Ir4SiGe3 (R3)

This crystal was built from Co4SiGe3 (R3; itself made from CoGe by substitution) by replacing Co by Ir.

The geometry is from PBEsol (420 eV cutoff) under symmetry constraints. Values from the machine-learned potential SevenNet-l3i5 follow a separate relaxation.

Computing times, on virtual CPUs of a shared Intel Xeon (Granite Rapids) server
Method | k-points | One run
PBEsol | 8×8×8 | 2.9 min on 1 CPU
r2SCAN | 8×8×8 | 3.1 min on 1 CPU
SevenNet-l3i5 | n/a | under 1 s on 1 CPU
One run is the wall time to compute the 8-atom cell from scratch, at fixed geometry with those k-points, plus any analysis of its bands, orbitals and charges, which differs between methods.

The density of states is a broadened average over interpolated bands, and can be 20% or more from the value at the Fermi level itself. The orbitals' densities at the program's own Fermi level add up to more than the PBEsol density of states. Two such values in three are over 10% too low, and some by half.

Property | PBEsol | SevenNet-l3i5
Formation energy (eV/atom) | −0.294 | −0.329
Volume per atom (Å³) | 14.09 | 15.14
Bulk modulus (GPa) | 239 | n/a
Density of states at E_F (states/eV per atom) | 0.12 | n/a
Shear modulus (GPa) | 65 | n/a
Debye temperature from elasticity (K) | 291 | n/a
Highest phonon at Γ (cm⁻¹) | 300 | 463

It has no band gap in PBEsol, and the states at the Fermi level are mainly Ir d.

At 0 K, PBEsol finds no imaginary vibration at the zone centre, though SevenNet-l3i5 finds almost no stiffness against one strain.

The crystal is trigonal (R3). Its primitive cell in fractional coordinates:
a, b, c = 4.83, 4.83, 4.83 Å; α, β, γ = 90.65°, 90.65°, 90.65°
Si 0.162 0.162 0.162
Ir 0.1659 0.6648 0.3267
Ir 0.3267 0.1659 0.6648
Ir 0.6648 0.3267 0.1659
Ir 0.8401 0.8401 0.8401
Ge 0.838 0.34 0.6626
Ge 0.6626 0.838 0.34
Ge 0.34 0.6626 0.838